Relaxed structures: UPt2In

Biaxial strain was applied to UPt2In in the (001) plane. Positive strain is tensile. The atoms and the rest of the lattice relaxed, so that the only stress is the imposed one.

UPt2In (I4/mmm), +1% biaxial strain in the (001) plane, spin-polarized, relaxed in PBEsol:
{"group": "I4/mmm", "cell": {"a": 4.808, "c": 6.669}, "sites": [["In", "2b", 0, 0, 0.5], ["Pt", "4d", 0, 0.5, 0.25], ["U", "2a", 0, 0, 0]]}

UPt2In (I4/mmm), +2% biaxial strain in the (001) plane, spin-polarized, relaxed in PBEsol:
{"group": "I4/mmm", "cell": {"a": 4.855, "c": 6.592}, "sites": [["In", "2b", 0, 0, 0.5], ["Pt", "4d", 0, 0.5, 0.25], ["U", "2a", 0, 0, 0]]}

UPt2In (I4/mmm), +3% biaxial strain in the (001) plane, spin-polarized, relaxed in PBEsol:
{"group": "I4/mmm", "cell": {"a": 4.903, "c": 6.519}, "sites": [["In", "2b", 0, 0, 0.5], ["Pt", "4d", 0, 0.5, 0.25], ["U", "2a", 0, 0, 0]]}

UPt2In (I4/mmm), +3% biaxial strain in the (001) plane, other dimensions held, spin-polarized, relaxed in PBEsol:
{"group": "I4/mmm", "cell": {"a": 4.903, "c": 6.752}, "sites": [["In", "2b", 0, 0, 0.5], ["Pt", "4d", 0, 0.5, 0.25], ["U", "2a", 0, 0, 0]]}
